Relaxed structures: W3MoSe3Te5

In W3MoSe3Te5, one W atom in 9 (next to 6 Se) was replaced by Sb, Pt or Bi. All runs used one cell of 36 atoms, in which the atoms and the lattice relaxed.

Sb substituting for W (next to 6 Se) in W3MoSe3Te5 (P3m1), 1 in 9, relaxed in r2SCAN+rVV10:
{"group": "P31m", "cell": {"a": 6.083, "c": 27.391}, "sites": [["Mo", "1a", 0, 0, 0.3729], ["Mo", "2b", "1/3", "2/3", 0.3729], ["Sb", "1a", 0, 0, 0.88], ["Se", "1a", 0, 0, 0.0537], ["Se", "2b", "1/3", "2/3", 0.0541], ["Se", "3c", 0, 0.6314, 0.9395], ["Se", "3c", 0, 0.6326, 0.8192], ["Te", "1a", 0, 0, 0.1781], ["Te", "1a", 0, 0, 0.5669], ["Te", "1a", 0, 0, 0.6996], ["Te", "2b", "1/3", "2/3", 0.1781], ["Te", "2b", "1/3", "2/3", 0.5671], ["Te", "2b", "1/3", "2/3", 0.699], ["Te", "3c", 0, 0.6666, 0.4389], ["Te", "3c", 0, 0.6667, 0.307], ["W", "2b", "1/3", "2/3", 0.8792], ["W", "3c", 0, 0.6669, 0.1116], ["W", "3c", 0, 0.6673, 0.6331]]}

Sb substituting for W (next to 6 Se) in W3MoSe3Te5 (P3m1), 1 in 9, relaxed in rVV10:
{"group": "P31m", "cell": {"a": 6.19, "c": 27.429}, "sites": [["Mo", "1a", 0, 0, 0.3727], ["Mo", "2b", "1/3", "2/3", 0.3727], ["Sb", "1a", 0, 0, 0.8804], ["Se", "1a", 0, 0, 0.0527], ["Se", "2b", "1/3", "2/3", 0.0533], ["Se", "3c", 0, 0.628, 0.9407], ["Se", "3c", 0, 0.6299, 0.818], ["Te", "1a", 0, 0, 0.1791], ["Te", "1a", 0, 0, 0.5659], ["Te", "1a", 0, 0, 0.701], ["Te", "2b", "1/3", "2/3", 0.1791], ["Te", "2b", "1/3", "2/3", 0.5663], ["Te", "2b", "1/3", "2/3", 0.7], ["Te", "3c", 0, 0.6666, 0.4396], ["Te", "3c", 0, 0.6667, 0.3059], ["W", "2b", "1/3", "2/3", 0.8791], ["W", "3c", 0, 0.6672, 0.1115], ["W", "3c", 0, 0.6682, 0.6332]]}

Pt substituting for W (next to 6 Se) in W3MoSe3Te5 (P3m1), 1 in 9, spin-polarized, relaxed in r2SCAN+rVV10:
36
Lattice="5.2473 3.0295 -0.0374 5.2402 -3.0172 -0.0187 0.1676 0.0968 -27.4634" pbc="T T T"
Se 3.555 0.047 -26.002
Se 7.048 0.055 -26.013
Se 10.548 0.051 -26.031
W 7.058 -1.961 -24.425
W 5.308 1.06 -24.423
W 8.807 1.068 -24.443
Te 3.571 0.057 -22.581
Te 7.069 0.062 -22.602
Te 10.564 0.066 -22.621
Te 7.084 -1.943 -19.063
Te 5.34 1.078 -19.062
Te 8.836 1.082 -19.082
Mo 7.098 0.078 -17.258
Mo 5.346 -2.946 -17.239
Mo 3.601 0.074 -17.239
Te 3.608 -1.936 -15.418
Te 7.103 -1.932 -15.437
Te 5.359 1.089 -15.439
Te 5.376 -2.931 -11.909
Te 3.635 0.094 -11.91
Te 7.126 0.097 -11.927
W 3.638 -1.916 -10.089
W 7.136 -1.916 -10.107
W 5.391 1.107 -10.1
Te 5.394 -2.912 -8.275
Te 3.651 0.103 -8.271
Te 7.151 0.102 -8.294
Se 5.549 1.199 -5.14
Se 7.083 -1.877 -4.854
Se 3.646 -1.982 -4.835
W 6.993 0.126 -3.36
W 5.343 2.986 -3.36
Pt 2.909 -0.325 -3.125
Se 5.101 0.94 -1.885
Se 6.82 -1.861 -1.667
Se 8.775 0.812 -1.686

Pt substituting for W (next to 6 Se) in W3MoSe3Te5 (P3m1), 1 in 9, spin-polarized, relaxed in rVV10 (doubtful):
36
Lattice="5.334 3.0796 -0.0303 5.3214 -3.0578 -0.0152 0.1424 0.0822 -27.5216" pbc="T T T"
Se 3.606 0.048 -26.092
Se 7.154 0.059 -26.097
Se 10.711 0.057 -26.112
W 7.16 -1.989 -24.482
W 5.385 1.075 -24.48
W 8.941 1.087 -24.497
Te 3.619 0.055 -22.608
Te 7.172 0.063 -22.625
Te 10.724 0.071 -22.641
Te 7.172 -1.98 -19.123
Te 5.403 1.085 -19.125
Te 8.954 1.092 -19.139
Mo 5.404 -3.001 -17.272
Mo 3.635 0.065 -17.271
Mo 7.186 0.072 -17.287
Te 3.636 -1.978 -15.421
Te 7.188 -1.971 -15.437
Te 5.418 1.094 -15.436
Te 7.209 0.085 -11.957
Te 5.427 -2.988 -11.942
Te 3.661 0.079 -11.946
W 3.658 -1.959 -10.089
W 7.215 -1.961 -10.105
W 5.442 1.108 -10.099
Te 7.229 0.09 -8.26
Te 5.441 -2.973 -8.245
Te 3.675 0.088 -8.235
Se 5.639 1.221 -5.174
Se 3.726 -2.019 -4.885
Se 7.197 -1.873 -4.9
W 7.125 0.157 -3.371
W 0.126 -0.039 -3.341
Pt 2.975 -0.316 -3.135
Se 5.194 0.965 -1.863
Se 8.924 0.825 -1.654
Se 6.926 -1.873 -1.639

Bi substituting for W (next to 6 Se) in W3MoSe3Te5 (P3m1), 1 in 9, relaxed in r2SCAN+rVV10:
{"group": "P31m", "cell": {"a": 6.106, "c": 27.378}, "sites": [["Bi", "1a", 0, 0, 0.12], ["Mo", "1a", 0, 0, 0.6271], ["Mo", "2b", "1/3", "2/3", 0.6271], ["Se", "1a", 0, 0, 0.9458], ["Se", "2b", "1/3", "2/3", 0.9452], ["Se", "3c", 0, 0.3794, 0.1816], ["Se", "3c", 0, 0.381, 0.0597], ["Te", "1a", 0, 0, 0.3009], ["Te", "1a", 0, 0, 0.4335], ["Te", "1a", 0, 0, 0.8215], ["Te", "2b", "1/3", "2/3", 0.3017], ["Te", "2b", "1/3", "2/3", 0.4332], ["Te", "2b", "1/3", "2/3", 0.8216], ["Te", "3c", 0, 0.3333, 0.6928], ["Te", "3c", 0, 0.3334, 0.5613], ["W", "2b", "1/3", "2/3", 0.1208], ["W", "3c", 0, 0.332, 0.3674], ["W", "3c", 0, 0.3329, 0.8879]]}

Bi substituting for W (next to 6 Se) in W3MoSe3Te5 (P3m1), 1 in 9, relaxed in rVV10:
{"group": "P31m", "cell": {"a": 6.209, "c": 27.422}, "sites": [["Bi", "1a", 0, 0, 0.8802], ["Mo", "1a", 0, 0, 0.3728], ["Mo", "2b", "1/3", "2/3", 0.3728], ["Se", "1a", 0, 0, 0.0531], ["Se", "2b", "1/3", "2/3", 0.0539], ["Se", "3c", 0, 0.6175, 0.9415], ["Se", "3c", 0, 0.6195, 0.8174], ["Te", "1a", 0, 0, 0.1794], ["Te", "1a", 0, 0, 0.5655], ["Te", "1a", 0, 0, 0.7005], ["Te", "2b", "1/3", "2/3", 0.1793], ["Te", "2b", "1/3", "2/3", 0.566], ["Te", "2b", "1/3", "2/3", 0.6993], ["Te", "3c", 0, 0.6666, 0.4396], ["Te", "3c", 0, 0.6667, 0.3061], ["W", "2b", "1/3", "2/3", 0.8792], ["W", "3c", 0, 0.6674, 0.1119], ["W", "3c", 0, 0.6687, 0.6328]]}
